Computed properties of In6As2SeS3 (C2)

This crystal was modelled from Sc3AsS2 (Immm) by replacing Sc by In, then replacing 25% of the S by Se in an ordered pattern.

Method
PBEsol: plane-wave DFT, gave the structure
PET-MAD-S 1.6: machine-learned potential, relaxed for itself
r2SCAN: meta-GGA DFT, relaxed for itself

Computing times, on virtual CPUs of a shared AMD EPYC server
Method | k-points | One run
PBEsol | 6×5×6 | 2.4 min on 1 CPU
r2SCAN | 6×5×6 | 2.2 min on 1 CPU
PET-MAD-S 1.6 | n/a | under 1 s on 1 CPU
One run is the wall time to compute the 12-atom cell from scratch, at fixed geometry with those k-points, plus any analysis of its bands, orbitals and charges, which differs between methods.

The density of states is a broadened average over interpolated bands, and can be 20% or more from the value at the Fermi level itself.

Properties
Property | Method and value
Volume per atom (Å³) | PBEsol gives 22.33, PET-MAD-S 1.6 gives 23.04, r2SCAN gives 22.89
Bulk modulus (GPa) | PBEsol gives 68, PET-MAD-S 1.6 gives 56, r2SCAN gives 65
Density of states within 0.4 eV of E_F (states/eV per atom) | PBEsol gives 0.27, r2SCAN gives 0.26
Shear modulus (GPa) | PBEsol gives 33, PET-MAD-S 1.6 gives 30, r2SCAN gives 32
Debye temperature from elasticity (K) | PBEsol gives 270, PET-MAD-S 1.6 gives 257, r2SCAN gives 268

It has no band gap in PBEsol.

Stability
At 0 K, PBEsol finds no imaginary vibration at the zone centre.

Structure
Monoclinic, C2 (No. 5), with a = 6.886 Å, b = 11.991 Å, c = 6.874 Å, β = 109.2°
Se 2b (0, 0.9242, 1/2)
S 2a (0, 0.4269, 0), 2b (0, 0.5752, 1/2), 2a (0, 0.0747, 0)
In 4c (0.246, 0.2454, 0.247), 4c (0.246, 0.5878, 0.248), 4c (0.244, 0.4157, 0.754)
As 2b (0, 0.2503, 1/2), 2a (0, 0.7509, 0)